Relaxed structures: Ga5AlAs6

In Ga5AlAs6, every Al atom was replaced by B, In or Sb. Each began in the structure of Ga5AlAs6, and the atoms and the lattice relaxed within its symmetry.

Ga5BAs6 (P3m1), relaxed in PBEsol (GPAW):
{"group": "P3m1", "cell": {"a": 3.925, "c": 19.322}, "sites": [["As", "1a", 0, 0, 0.2937], ["As", "1a", 0, 0, 0.7772], ["As", "1b", "1/3", "2/3", 0.1215], ["As", "1b", "1/3", "2/3", 0.6385], ["As", "1c", "2/3", "1/3", 0.4658], ["As", "1c", "2/3", "1/3", 0.9493], ["B", "1a", 0, 0, 0.6703], ["Ga", "1a", 0, 0, 0.1667], ["Ga", "1b", "1/3", "2/3", 0.5111], ["Ga", "1b", "1/3", "2/3", 0.9945], ["Ga", "1c", "2/3", "1/3", 0.3389], ["Ga", "1c", "2/3", "1/3", 0.8225]]}

Ga5InAs6 (P3m1), relaxed in PBEsol (GPAW):
{"group": "P3m1", "cell": {"a": 4.068, "c": 19.976}, "sites": [["As", "1a", 0, 0, 0.2901], ["As", "1a", 0, 0, 0.7991], ["As", "1b", "1/3", "2/3", 0.1265], ["As", "1b", "1/3", "2/3", 0.6166], ["As", "1c", "2/3", "1/3", 0.4537], ["As", "1c", "2/3", "1/3", 0.9629], ["Ga", "1a", 0, 0, 0.1666], ["Ga", "1b", "1/3", "2/3", 0.0031], ["Ga", "1b", "1/3", "2/3", 0.4937], ["Ga", "1c", "2/3", "1/3", 0.3303], ["Ga", "1c", "2/3", "1/3", 0.8395], ["In", "1a", 0, 0, 0.6678]]}

Ga5SbAs6 (P3m1), held on the lattice of Ga5AlAs6, relaxed in PBEsol (GPAW):
{"group": "P3m1", "cell": {"a": 4.025, "c": 19.686}, "sites": [["As", "1a", 0, 0, 0.2877], ["As", "1a", 0, 0, 0.8143], ["As", "1b", "1/3", "2/3", 0.1297], ["As", "1b", "1/3", "2/3", 0.6028], ["As", "1c", "2/3", "1/3", 0.4457], ["As", "1c", "2/3", "1/3", 0.9721], ["Ga", "1a", 0, 0, 0.1657], ["Ga", "1b", "1/3", "2/3", 0.0078], ["Ga", "1b", "1/3", "2/3", 0.4799], ["Ga", "1c", "2/3", "1/3", 0.3233], ["Ga", "1c", "2/3", "1/3", 0.8503], ["Sb", "1a", 0, 0, 0.6707]]}
